Relaxed structures: CdHgS2

Hydrostatic pressure was applied to CdHgS2. The atoms and the lattice relaxed at each pressure.

CdHgS2 (P3m1), relaxed in LDA (VASP):
{"group": "P3m1", "cell": {"a": 4.109, "c": 6.689}, "sites": [["Cd", "1a", 0, 0, 0.9988], ["Hg", "1b", "1/3", "2/3", 0.5016], ["S", "1a", 0, 0, 0.374], ["S", "1b", "1/3", "2/3", 0.8796]]}

CdHgS2 (P3m1), relaxed in r2SCAN (GPAW):
{"group": "P3m1", "cell": {"a": 4.186, "c": 6.808}, "sites": [["Cd", "1a", 0, 0, 0.9983], ["Hg", "1b", "1/3", "2/3", 0.5018], ["S", "1a", 0, 0, 0.3733], ["S", "1b", "1/3", "2/3", 0.8806]]}

CdHgS2 (P3m1), at 2 GPa, relaxed in PBEsol (Quantum ESPRESSO):
{"group": "P3m1", "cell": {"a": 4.107, "c": 6.677}, "sites": [["Cd", "1a", 0, 0, 0.9986], ["Hg", "1b", "1/3", "2/3", 0.5014], ["S", "1a", 0, 0, 0.3746], ["S", "1b", "1/3", "2/3", 0.8794]]}

CdHgS2 (P3m1), at 2 GPa, relaxed in LDA (VASP):
{"group": "P3m1", "cell": {"a": 4.07, "c": 6.63}, "sites": [["Cd", "1a", 0, 0, 0.9987], ["Hg", "1b", "1/3", "2/3", 0.5019], ["S", "1a", 0, 0, 0.3738], ["S", "1b", "1/3", "2/3", 0.8796]]}

CdHgS2 (P3m1), at 2 GPa, relaxed in r2SCAN (GPAW):
{"group": "P3m1", "cell": {"a": 4.142, "c": 6.739}, "sites": [["Cd", "1a", 0, 0, 0.9983], ["Hg", "1b", "1/3", "2/3", 0.5021], ["S", "1a", 0, 0, 0.373], ["S", "1b", "1/3", "2/3", 0.8806]]}

CdHgS2 (P3m1), at 4 GPa, relaxed in PBEsol (Quantum ESPRESSO):
{"group": "P3m1", "cell": {"a": 4.07, "c": 6.621}, "sites": [["Cd", "1a", 0, 0, 0.9987], ["Hg", "1b", "1/3", "2/3", 0.5016], ["S", "1a", 0, 0, 0.3743], ["S", "1b", "1/3", "2/3", 0.8794]]}

CdHgS2 (P3m1), at 4 GPa, relaxed in LDA (VASP):
{"group": "P3m1", "cell": {"a": 4.036, "c": 6.578}, "sites": [["Cd", "1a", 0, 0, 0.9987], ["Hg", "1b", "1/3", "2/3", 0.5022], ["S", "1a", 0, 0, 0.3734], ["S", "1b", "1/3", "2/3", 0.8796]]}

CdHgS2 (P3m1), at 6 GPa, relaxed in PBEsol (Quantum ESPRESSO):
{"group": "P3m1", "cell": {"a": 4.036, "c": 6.571}, "sites": [["Cd", "1a", 0, 0, 0.9988], ["Hg", "1b", "1/3", "2/3", 0.5019], ["S", "1a", 0, 0, 0.374], ["S", "1b", "1/3", "2/3", 0.8793]]}

CdHgS2 (P3m1), at 6 GPa, relaxed in LDA (VASP):
{"group": "P3m1", "cell": {"a": 4.004, "c": 6.534}, "sites": [["Cd", "1a", 0, 0, 0.9988], ["Hg", "1b", "1/3", "2/3", 0.5026], ["S", "1a", 0, 0, 0.3731], ["S", "1b", "1/3", "2/3", 0.8795]]}
